Relaxed structures: TaN

Biaxial strain was applied to TaN in the (0001) plane. Positive strain is tensile. The atoms and the rest of the lattice relaxed, so that the only stress is the imposed one.

TaN (P-62m), -3% biaxial strain in the (0001) plane, relaxed in PBEsol (GPAW):
{"group": "P-62m", "cell": {"a": 5.027, "c": 2.948}, "sites": [["N", "3f", 0, 0.398, 0], ["Ta", "1a", 0, 0, 0], ["Ta", "2d", "1/3", "2/3", 0.5]]}

TaN (P-62m), -1.5% biaxial strain in the (0001) plane, relaxed in PBEsol (GPAW):
{"group": "P-62m", "cell": {"a": 5.105, "c": 2.922}, "sites": [["N", "3f", 0, 0.3956, 0], ["Ta", "1a", 0, 0, 0], ["Ta", "2d", "1/3", "2/3", 0.5]]}

TaN (P-62m), +1.5% biaxial strain in the (0001) plane, relaxed in PBEsol (GPAW):
{"group": "P-62m", "cell": {"a": 5.261, "c": 2.88}, "sites": [["N", "3f", 0, 0.3916, 0], ["Ta", "1a", 0, 0, 0], ["Ta", "2d", "1/3", "2/3", 0.5]]}
